Relaxed structures: Ag2In5

The outermost plane of In on both faces of a (001) film of Ag2In5 was replaced by Al, Sn or Au. The film has 7 atoms in its cell. They relaxed, at the in-plane lattice that an earlier step gave it.

A (001) film of Ag2In5, about 7 Å thick ({210} on the underlying cubic axes), relaxed in PBEsol:
7
Lattice="5.4828 -0.0024 0 -1.7209 3.991 0 0 0 19.092" pbc="T T F"
In 3.364 1.451 6.358
Ag 3.742 3.98 7.947
In 0.838 2.728 8.047
In 3.479 1.5 9.546
In 0.638 0.275 11.045
Ag 1.496 3.012 11.145
In 3.594 1.55 12.734

A (001) film of Ag2In5, about 7 Å thick ({210} on the underlying cubic axes), with Al for the outermost In, relaxed in PBEsol:
7
Lattice="5.4828 -0.0024 0 -1.7209 3.991 0 0 0 19.3738" pbc="T T F"
In 2.486 3.438 7.056
Al -0.18 2.289 7.545
Ag 0.479 0.207 9.273
In 3.479 1.5 9.687
Ag 0.996 2.796 10.1
Al 1.656 0.714 11.828
In 2.752 3.553 12.318

A (001) film of Ag2In5, about 7 Å thick ({210} on the underlying cubic axes), with Sn for the outermost In, relaxed in PBEsol:
7
Lattice="5.4828 -0.0024 0 -1.7209 3.991 0 0 0 19.3738" pbc="T T F"
Sn 4.564 1.968 6.981
In 1.783 3.135 7.521
Ag 0.698 0.301 8.939
In 3.479 1.5 9.687
Ag 0.778 2.702 10.435
In 3.455 3.856 11.853
Sn 2.394 1.032 12.393

A (001) film of Ag2In5, about 7 Å thick ({210} on the underlying cubic axes), with Au for the outermost In, relaxed in PBEsol:
7
Lattice="5.4828 -0.0024 0 -1.7209 3.991 0 0 0 19.3738" pbc="T T F"
In -0.163 2.296 7.238
Au 2.135 0.92 7.376
Ag 2.861 3.6 7.802
In 3.479 1.5 9.687
Ag 2.377 3.391 11.572
Au -0.659 2.083 11.998
In 1.639 0.707 12.136
